Relaxed structures: Cd2Zn3STe4

One point defect at a time was put into Cd2Zn3STe4: S vacancy; H interstitial. The perfect cell has 40 atoms. Its lattice was held, and the atoms relaxed.

Cd2Zn3STe4 (Cm), relaxed in r2SCAN:
{"group": "Cm", "cell": {"a": 7.522, "b": 4.343, "c": 18.084, "beta": 97.97}, "sites": [["Cd", "2a", 0.0018, 0.5, 0.5061], ["Cd", "2a", 0.1958, 0.5, 0.0874], ["S", "2a", 0.2504, 0, 0.7508], ["Te", "2a", 0.0512, 0, 0.1537], ["Te", "2a", 0.1441, 0.5, 0.9308], ["Te", "2a", 0.3571, 0.5, 0.572], ["Te", "2a", 0.4494, 0, 0.3495], ["Zn", "2a", 0.0998, 0, 0.3005], ["Zn", "2a", 0.2941, 0, 0.8808], ["Zn", "2a", 0.4062, 0.5, 0.7185]]}

Cd2Zn3STe4 (Cm), relaxed in PBEsol:
{"group": "Cm", "cell": {"a": 7.456, "b": 4.305, "c": 17.921, "beta": 97.98}, "sites": [["Cd", "2a", 0.0018, 0.5, 0.506], ["Cd", "2a", 0.1958, 0.5, 0.0873], ["S", "2a", 0.2501, 0, 0.7503], ["Te", "2a", 0.0512, 0, 0.1536], ["Te", "2a", 0.1442, 0.5, 0.931], ["Te", "2a", 0.3571, 0.5, 0.5718], ["Te", "2a", 0.4495, 0, 0.3496], ["Zn", "2a", 0.0999, 0, 0.3006], ["Zn", "2a", 0.2941, 0, 0.8808], ["Zn", "2a", 0.4062, 0.5, 0.7189]]}

Cd2Zn3STe4 (Cm), relaxed in r2SCAN+D4:
{"group": "Cm", "cell": {"a": 7.488, "b": 4.323, "c": 18.011, "beta": 97.97}, "sites": [["Cd", "2a", 0.3043, 0, 0.9129], ["Cd", "2a", 0.4982, 0, 0.494], ["S", "2a", 0.2496, 0.5, 0.2495], ["Te", "2a", 0.0506, 0.5, 0.6505], ["Te", "2a", 0.1428, 0, 0.4278], ["Te", "2a", 0.3559, 0, 0.0693], ["Te", "2a", 0.4488, 0.5, 0.8462], ["Zn", "2a", 0.0936, 0, 0.2812], ["Zn", "2a", 0.206, 0.5, 0.1193], ["Zn", "2a", 0.4002, 0.5, 0.6994]]}

A neutral S vacancy in Cd2Zn3STe4 (Cm), 40-atom cell, relaxed in r2SCAN:
39
Lattice="-8.6854 0 0 4.3427 7.5217 0 4.3427 2.5072 -17.909" pbc="T T T"
Cd 0.162 7.615 -16.487
Cd -2.143 3.824 -16.357
Cd 4.411 7.514 -16.357
Cd 2.135 3.74 -16.281
Te -4.307 2.542 -15.166
Te 2.219 6.281 -15.166
Te -2.021 6.355 -15.217
Te -0.036 2.486 -15.098
Zn -2.113 6.302 -12.577
Zn -4.333 2.505 -12.538
Zn -0.012 2.5 -12.456
Zn 2.174 6.278 -12.538
Te 4.378 5.035 -11.715
Te 0.014 5.029 -11.602
Te 2.146 8.761 -11.587
Te 6.533 8.78 -11.602
Cd 4.216 4.941 -8.928
Cd -0.028 5.132 -8.781
Cd -2.084 8.692 -8.781
Cd 2.108 8.739 -8.767
Te -2.236 3.791 -7.681
Te 4.336 7.451 -7.681
Te 2.094 3.716 -7.648
Te -0.031 7.504 -7.351
Zn -2.333 3.006 -5.201
Zn 2.896 4.179 -5.219
Zn 3.609 7.759 -5.201
Zn -0.743 7.093 -4.713
S -0.296 2.337 -4.463
S -4.398 2.569 -4.398
S 2.197 6.189 -4.398
Zn -1.71 6.534 -2.507
Zn -0.09 2.455 -2.121
Zn -4.302 2.679 -2.058
Zn 2.34 6.217 -2.058
Te -3.997 5.214 -1.387
Te -6.476 1.367 -1.265
Te 0.117 4.991 -1.265
Te -2.225 1.223 -1.178

A neutral S vacancy in Cd2Zn3STe4 (Cm), 40-atom cell, relaxed in PBEsol:
39
Lattice="-8.6097 -0.0001 -0.0007 4.3049 7.4562 0.0007 4.3033 2.4845 -17.7472" pbc="T T T"
Cd 0.19 7.566 -16.366
Cd -2.133 3.808 -16.196
Cd 4.384 7.433 -16.195
Cd 2.094 3.694 -16.133
Te -1.97 6.319 -15.084
Te -4.278 2.523 -15.037
Te -0.057 2.453 -14.957
Te 2.198 6.218 -15.036
Zn -2.092 6.248 -12.465
Zn -4.297 2.479 -12.425
Zn 2.151 6.224 -12.424
Zn -0.013 2.478 -12.334
Te 4.339 4.99 -11.619
Te 0.013 4.986 -11.492
Te 2.126 8.684 -11.479
Te 6.477 8.702 -11.491
Cd 4.161 4.888 -8.857
Cd -2.199 1.216 -8.687
Cd -0.034 5.112 -8.7
Cd -2.047 8.599 -8.7
Te 2.054 3.671 -7.594
Te -2.223 3.773 -7.623
Te 4.308 7.373 -7.622
Te -0.003 7.454 -7.27
Zn -2.328 2.97 -5.164
Zn 2.84 4.125 -5.178
Zn 3.56 7.683 -5.164
Zn -0.634 7.09 -4.617
S -0.288 2.319 -4.435
S -4.386 2.504 -4.365
S 2.128 6.134 -4.364
Zn -1.677 6.488 -2.471
Zn -0.101 2.427 -2.104
Zn -4.274 2.654 -2.037
Zn 2.313 6.156 -2.036
Te -3.945 5.179 -1.401
Te -2.22 1.204 -1.166
Te -6.431 1.357 -1.238
Te 0.112 4.937 -1.238

A neutral S vacancy in Cd2Zn3STe4 (Cm), 40-atom cell, relaxed in r2SCAN+D4:
39
Lattice="-8.6466 0 0 4.3233 7.4882 0 4.3233 2.4961 -17.837" pbc="T T T"
Cd 0.167 7.584 -16.435
Cd -2.136 3.806 -16.296
Cd 4.39 7.479 -16.296
Cd 2.12 3.72 -16.215
Te -2.007 6.329 -15.161
Te -4.289 2.529 -15.103
Te 2.207 6.253 -15.103
Te -0.042 2.472 -15.03
Zn -4.312 2.493 -12.485
Zn -2.103 6.274 -12.532
Zn 2.165 6.252 -12.485
Zn -0.014 2.488 -12.4
Te 4.359 5.013 -11.668
Te 0.013 5.007 -11.556
Te 6.504 8.74 -11.556
Te 2.137 8.722 -11.529
Cd 4.18 4.909 -8.892
Cd -0.031 5.122 -8.751
Cd -2.065 8.645 -8.751
Cd -2.201 1.225 -8.719
Te 2.066 3.689 -7.613
Te -2.229 3.791 -7.64
Te 4.33 7.406 -7.64
Te -0.014 7.48 -7.315
Zn -2.316 3.003 -5.169
Zn 2.868 4.152 -5.191
Zn 3.605 7.725 -5.169
Zn -0.737 7.063 -4.706
S -0.273 2.338 -4.446
S -4.382 2.541 -4.385
S 2.171 6.167 -4.385
Zn -1.717 6.497 -2.522
Zn -0.081 2.449 -2.11
Zn -4.285 2.66 -2.05
Zn 2.323 6.191 -2.05
Te -3.979 5.191 -1.396
Te -6.447 1.351 -1.262
Te 0.108 4.973 -1.262
Te -2.212 1.219 -1.173

A neutral H interstitial in Cd2Zn3STe4 (Cm), 40-atom cell, relaxed in r2SCAN:
41
Lattice="-8.6854 0 0 4.3427 7.5217 0 4.3427 2.5072 -17.909" pbc="T T T"
Cd -2.202 3.755 -16.373
Cd 4.325 7.5 -16.381
Cd 2.129 3.732 -16.265
Cd -0.025 7.502 -16.286
Te -0.06 2.471 -15.153
Te -2.21 6.247 -15.153
Te -4.352 2.498 -15.144
Te 2.166 6.26 -15.148
Zn -4.348 2.491 -12.517
Zn -0.026 2.485 -12.513
Zn -2.183 6.257 -12.513
Zn 2.159 6.264 -12.521
Te -0.007 5.001 -11.653
Te 4.326 5 -11.658
Te 2.154 8.759 -11.625
Te 6.504 8.768 -11.648
Cd 4.297 4.98 -8.862
Cd -2.176 1.239 -8.81
Cd 0.023 5.083 -8.84
Cd -2.093 8.752 -8.834
Te -2.161 3.78 -7.703
Te 4.374 7.508 -7.697
Te 2.139 3.737 -7.596
Te 0.026 7.528 -7.568
Zn 3.105 4.307 -5.214
Zn -2.46 3.89 -5.099
Zn 4.295 7.286 -5.083
H 0.534 2.807 -5.001
Zn -0.047 7.537 -4.889
S -2.265 6.229 -4.461
S -0.511 2.209 -4.391
S -4.294 2.527 -4.426
S 2.222 6.309 -4.426
Zn -4.365 2.518 -2.094
Zn -0.087 2.453 -2.051
Zn -2.226 6.237 -2.142
Zn 2.175 6.242 -2.1
Te -6.553 1.236 -1.279
Te -0.032 4.986 -1.288
Te -2.246 1.208 -1.163
Te -4.365 4.998 -1.178

A neutral H interstitial in Cd2Zn3STe4 (Cm), 40-atom cell, relaxed in PBEsol:
41
Lattice="-8.6097 -0.0001 -0.0007 4.3049 7.4562 0.0007 4.3033 2.4845 -17.7472" pbc="T T T"
Cd -2.184 3.722 -16.225
Cd 4.287 7.433 -16.228
Cd 2.114 3.703 -16.117
Cd -0.032 7.433 -16.146
Te -4.314 2.472 -15.009
Te -0.059 2.451 -15.018
Te -2.194 6.189 -15.009
Te 2.142 6.209 -15.011
Zn -4.314 2.467 -12.402
Zn -0.03 2.464 -12.399
Zn -2.174 6.198 -12.387
Zn 2.135 6.21 -12.404
Te -0.011 4.957 -11.542
Te 4.276 4.952 -11.54
Te 2.132 8.683 -11.516
Te 6.443 8.691 -11.539
Cd 4.21 4.91 -8.768
Cd 0.012 5.041 -8.76
Cd -2.082 8.67 -8.756
Cd -2.15 1.237 -8.731
Te -2.161 3.757 -7.64
Te 4.331 7.427 -7.637
Te 2.077 3.683 -7.494
Te 0.029 7.468 -7.505
Zn 3.115 4.288 -5.156
H 0.543 2.798 -5.016
Zn -2.41 3.83 -5.046
Zn 4.258 7.223 -5.038
Zn -0.04 7.448 -4.848
S -0.503 2.197 -4.37
S -4.245 2.476 -4.387
S -2.226 6.179 -4.43
S 2.179 6.277 -4.386
Zn -4.317 2.493 -2.072
Zn -2.2 6.188 -2.121
Zn 2.155 6.2 -2.073
Zn -0.071 2.444 -2.048
Te -6.489 1.229 -1.263
Te -0.028 4.951 -1.267
Te -4.325 4.958 -1.174
Te -2.211 1.209 -1.148

A neutral H interstitial in Cd2Zn3STe4 (Cm), 40-atom cell, relaxed in r2SCAN+D4:
41
Lattice="-8.6466 0 0 4.3233 7.4882 0 4.3233 2.4961 -17.837" pbc="T T T"
Cd -2.194 3.739 -16.311
Cd 4.307 7.467 -16.32
Cd 2.121 3.716 -16.201
Cd -0.028 7.465 -16.229
Te -4.332 2.483 -15.081
Te -0.06 2.461 -15.089
Te -2.201 6.218 -15.086
Te 2.156 6.234 -15.086
Zn -4.33 2.478 -12.465
Zn -0.027 2.473 -12.46
Zn -2.178 6.226 -12.456
Zn 2.147 6.236 -12.47
Te -0.009 4.977 -11.604
Te 4.3 4.975 -11.606
Te 2.143 8.719 -11.575
Te 6.474 8.727 -11.598
Cd -2.167 1.231 -8.773
Cd 4.252 4.939 -8.821
Cd 0.02 5.061 -8.805
Cd -2.086 8.71 -8.799
Te -2.159 3.763 -7.674
Te 4.352 7.463 -7.668
Te 2.107 3.707 -7.54
Te 0.024 7.493 -7.529
Zn 3.114 4.299 -5.185
Zn -2.448 3.87 -5.078
Zn 4.277 7.267 -5.063
H 0.539 2.807 -5.008
Zn -0.048 7.503 -4.862
S -0.501 2.21 -4.386
S -4.272 2.494 -4.409
S -2.245 6.207 -4.448
S 2.202 6.294 -4.409
Zn -4.338 2.501 -2.086
Zn -0.076 2.45 -2.054
Zn -2.212 6.212 -2.135
Zn 2.168 6.222 -2.091
Te -6.521 1.233 -1.275
Te -0.028 4.969 -1.286
Te -2.224 1.209 -1.158
Te -4.343 4.975 -1.182
